Relaxed structures: Ga8Se5S3

In Ga8Se5S3, one S atom in 9 (site 3 of 3) was replaced by P, As or Te. All runs used one cell of 48 atoms, in which the atoms and the lattice relaxed.

Ga8Se5S3 (P3m1), relaxed in r2SCAN+D3(BJ):
{"group": "P3m1", "cell": {"a": 3.689, "c": 31.81}, "sites": [["Ga", "1b", "1/3", "2/3", 0.3374], ["Ga", "1b", "1/3", "2/3", 0.4139], ["Ga", "1b", "1/3", "2/3", 0.8337], ["Ga", "1b", "1/3", "2/3", 0.91], ["Ga", "1c", "2/3", "1/3", 0.0893], ["Ga", "1c", "2/3", "1/3", 0.1656], ["Ga", "1c", "2/3", "1/3", 0.5854], ["Ga", "1c", "2/3", "1/3", 0.6621], ["S", "1b", "1/3", "2/3", 0.5535], ["S", "1b", "1/3", "2/3", 0.694], ["S", "1c", "2/3", "1/3", 0.3054], ["Se", "1b", "1/3", "2/3", 0.0521], ["Se", "1b", "1/3", "2/3", 0.2028], ["Se", "1c", "2/3", "1/3", 0.4511], ["Se", "1c", "2/3", "1/3", 0.7965], ["Se", "1c", "2/3", "1/3", 0.9472]]}

Ga8Se5S3 (P3m1), relaxed in rVV10:
{"group": "P3m1", "cell": {"a": 3.772, "c": 31.789}, "sites": [["Ga", "1b", "1/3", "2/3", 0.0886], ["Ga", "1b", "1/3", "2/3", 0.1665], ["Ga", "1b", "1/3", "2/3", 0.5847], ["Ga", "1b", "1/3", "2/3", 0.6628], ["Ga", "1c", "2/3", "1/3", 0.3367], ["Ga", "1c", "2/3", "1/3", 0.4147], ["Ga", "1c", "2/3", "1/3", 0.8328], ["Ga", "1c", "2/3", "1/3", 0.9106], ["S", "1b", "1/3", "2/3", 0.3042], ["S", "1c", "2/3", "1/3", 0.5522], ["S", "1c", "2/3", "1/3", 0.6952], ["Se", "1b", "1/3", "2/3", 0.4527], ["Se", "1b", "1/3", "2/3", 0.7947], ["Se", "1b", "1/3", "2/3", 0.9487], ["Se", "1c", "2/3", "1/3", 0.0505], ["Se", "1c", "2/3", "1/3", 0.2045]]}

P substituting for S (site 3 of 3) in Ga8Se5S3 (P3m1), 1 in 9, spin-polarized, relaxed in r2SCAN+D3(BJ):
{"group": "P31m", "cell": {"a": 6.414, "c": 31.413}, "sites": [["Ga", "1a", 0, 0, 0.339], ["Ga", "1a", 0, 0, 0.4167], ["Ga", "1a", 0, 0, 0.8314], ["Ga", "1a", 0, 0, 0.9086], ["Ga", "2b", "1/3", "2/3", 0.339], ["Ga", "2b", "1/3", "2/3", 0.4167], ["Ga", "2b", "1/3", "2/3", 0.8312], ["Ga", "2b", "1/3", "2/3", 0.9086], ["Ga", "3c", 0, 0.6657, 0.5876], ["Ga", "3c", 0, 0.6667, 0.089], ["Ga", "3c", 0, 0.6667, 0.1662], ["Ga", "3c", 0, 0.6737, 0.6655], ["P", "1a", 0, 0, 0.6974], ["S", "2b", "1/3", "2/3", 0.694], ["S", "3c", 0, 0.6666, 0.4487], ["S", "3c", 0, 0.6667, 0.3069], ["Se", "1a", 0, 0, 0.0515], ["Se", "1a", 0, 0, 0.2037], ["Se", "1a", 0, 0, 0.5504], ["Se", "2b", "1/3", "2/3", 0.0515], ["Se", "2b", "1/3", "2/3", 0.2037], ["Se", "2b", "1/3", "2/3", 0.55], ["Se", "3c", 0, 0.6665, 0.9461], ["Se", "3c", 0, 0.6672, 0.794]]}

P substituting for S (site 3 of 3) in Ga8Se5S3 (P3m1), 1 in 9, spin-polarized, relaxed in rVV10:
{"group": "P31m", "cell": {"a": 6.557, "c": 31.471}, "sites": [["Ga", "1a", 0, 0, 0.338], ["Ga", "1a", 0, 0, 0.417], ["Ga", "1a", 0, 0, 0.8314], ["Ga", "1a", 0, 0, 0.91], ["Ga", "2b", "1/3", "2/3", 0.338], ["Ga", "2b", "1/3", "2/3", 0.417], ["Ga", "2b", "1/3", "2/3", 0.8311], ["Ga", "2b", "1/3", "2/3", 0.9099], ["Ga", "3c", 0, 0.6655, 0.5864], ["Ga", "3c", 0, 0.6667, 0.0885], ["Ga", "3c", 0, 0.6667, 0.1672], ["Ga", "3c", 0, 0.6759, 0.6658], ["P", "1a", 0, 0, 0.6989], ["S", "2b", "1/3", "2/3", 0.6945], ["S", "3c", 0, 0.6666, 0.4494], ["S", "3c", 0, 0.6667, 0.3054], ["Se", "1a", 0, 0, 0.0502], ["Se", "1a", 0, 0, 0.2054], ["Se", "1a", 0, 0, 0.5483], ["Se", "2b", "1/3", "2/3", 0.0503], ["Se", "2b", "1/3", "2/3", 0.2054], ["Se", "2b", "1/3", "2/3", 0.5479], ["Se", "3c", 0, 0.6665, 0.9483], ["Se", "3c", 0, 0.6673, 0.7932]]}

As substituting for S (site 3 of 3) in Ga8Se5S3 (P3m1), 1 in 9, spin-polarized, relaxed in r2SCAN+D3(BJ):
{"group": "P31m", "cell": {"a": 6.425, "c": 31.45}, "sites": [["As", "1a", 0, 0, 0.6993], ["Ga", "1a", 0, 0, 0.3387], ["Ga", "1a", 0, 0, 0.4163], ["Ga", "1a", 0, 0, 0.8321], ["Ga", "1a", 0, 0, 0.9093], ["Ga", "2b", "1/3", "2/3", 0.3387], ["Ga", "2b", "1/3", "2/3", 0.4163], ["Ga", "2b", "1/3", "2/3", 0.8319], ["Ga", "2b", "1/3", "2/3", 0.9092], ["Ga", "3c", 0, 0.6647, 0.5868], ["Ga", "3c", 0, 0.6667, 0.0892], ["Ga", "3c", 0, 0.6667, 0.1664], ["Ga", "3c", 0, 0.6672, 0.6646], ["S", "2b", "1/3", "2/3", 0.6935], ["S", "3c", 0, 0.6666, 0.4481], ["S", "3c", 0, 0.6667, 0.3067], ["Se", "1a", 0, 0, 0.0518], ["Se", "1a", 0, 0, 0.2037], ["Se", "1a", 0, 0, 0.5501], ["Se", "2b", "1/3", "2/3", 0.0519], ["Se", "2b", "1/3", "2/3", 0.2037], ["Se", "2b", "1/3", "2/3", 0.5491], ["Se", "3c", 0, 0.6666, 0.9466], ["Se", "3c", 0, 0.6671, 0.7949]]}

As substituting for S (site 3 of 3) in Ga8Se5S3 (P3m1), 1 in 9, spin-polarized, relaxed in rVV10:
{"group": "P31m", "cell": {"a": 6.57, "c": 31.508}, "sites": [["As", "1a", 0, 0, 0.7012], ["Ga", "1a", 0, 0, 0.3377], ["Ga", "1a", 0, 0, 0.4166], ["Ga", "1a", 0, 0, 0.8322], ["Ga", "1a", 0, 0, 0.9107], ["Ga", "2b", "1/3", "2/3", 0.3377], ["Ga", "2b", "1/3", "2/3", 0.4166], ["Ga", "2b", "1/3", "2/3", 0.8319], ["Ga", "2b", "1/3", "2/3", 0.9106], ["Ga", "3c", 0, 0.6645, 0.5855], ["Ga", "3c", 0, 0.6667, 0.0888], ["Ga", "3c", 0, 0.6667, 0.1674], ["Ga", "3c", 0, 0.669, 0.6648], ["S", "2b", "1/3", "2/3", 0.6939], ["S", "3c", 0, 0.6666, 0.4488], ["S", "3c", 0, 0.6667, 0.3052], ["Se", "1a", 0, 0, 0.0506], ["Se", "1a", 0, 0, 0.2054], ["Se", "1a", 0, 0, 0.548], ["Se", "2b", "1/3", "2/3", 0.0507], ["Se", "2b", "1/3", "2/3", 0.2054], ["Se", "2b", "1/3", "2/3", 0.5469], ["Se", "3c", 0, 0.6665, 0.9488], ["Se", "3c", 0, 0.6672, 0.7941]]}

Te substituting for S (site 3 of 3) in Ga8Se5S3 (P3m1), 1 in 9, relaxed in r2SCAN+D3(BJ):
{"group": "P31m", "cell": {"a": 6.424, "c": 32.031}, "sites": [["Ga", "1a", 0, 0, 0.3368], ["Ga", "1a", 0, 0, 0.4129], ["Ga", "1a", 0, 0, 0.8376], ["Ga", "1a", 0, 0, 0.9135], ["Ga", "2b", "1/3", "2/3", 0.3368], ["Ga", "2b", "1/3", "2/3", 0.413], ["Ga", "2b", "1/3", "2/3", 0.8381], ["Ga", "2b", "1/3", "2/3", 0.9139], ["Ga", "3c", 0, 0.6485, 0.6585], ["Ga", "3c", 0, 0.6612, 0.5826], ["Ga", "3c", 0, 0.6666, 0.1669], ["Ga", "3c", 0, 0.6667, 0.0911], ["S", "2b", "1/3", "2/3", 0.6912], ["S", "3c", 0, 0.6666, 0.3054], ["S", "3c", 0, 0.6668, 0.4444], ["Se", "1a", 0, 0, 0.0544], ["Se", "1a", 0, 0, 0.2036], ["Se", "1a", 0, 0, 0.5479], ["Se", "2b", "1/3", "2/3", 0.0544], ["Se", "2b", "1/3", "2/3", 0.2036], ["Se", "2b", "1/3", "2/3", 0.545], ["Se", "3c", 0, 0.6652, 0.8012], ["Se", "3c", 0, 0.6672, 0.9504], ["Te", "1a", 0, 0, 0.7004]]}

Te substituting for S (site 3 of 3) in Ga8Se5S3 (P3m1), 1 in 9, relaxed in rVV10:
{"group": "P31m", "cell": {"a": 6.568, "c": 32.011}, "sites": [["Ga", "1a", 0, 0, 0.336], ["Ga", "1a", 0, 0, 0.4136], ["Ga", "1a", 0, 0, 0.8368], ["Ga", "1a", 0, 0, 0.9142], ["Ga", "2b", "1/3", "2/3", 0.336], ["Ga", "2b", "1/3", "2/3", 0.4136], ["Ga", "2b", "1/3", "2/3", 0.8374], ["Ga", "2b", "1/3", "2/3", 0.9147], ["Ga", "3c", 0, 0.649, 0.6591], ["Ga", "3c", 0, 0.6612, 0.5818], ["Ga", "3c", 0, 0.6666, 0.1678], ["Ga", "3c", 0, 0.6666, 0.0905], ["S", "2b", "1/3", "2/3", 0.6923], ["S", "3c", 0, 0.6666, 0.304], ["S", "3c", 0, 0.6669, 0.4455], ["Se", "1a", 0, 0, 0.0529], ["Se", "1a", 0, 0, 0.2054], ["Se", "1a", 0, 0, 0.5462], ["Se", "2b", "1/3", "2/3", 0.0529], ["Se", "2b", "1/3", "2/3", 0.2054], ["Se", "2b", "1/3", "2/3", 0.5433], ["Se", "3c", 0, 0.6649, 0.7996], ["Se", "3c", 0, 0.6673, 0.9521], ["Te", "1a", 0, 0, 0.702]]}
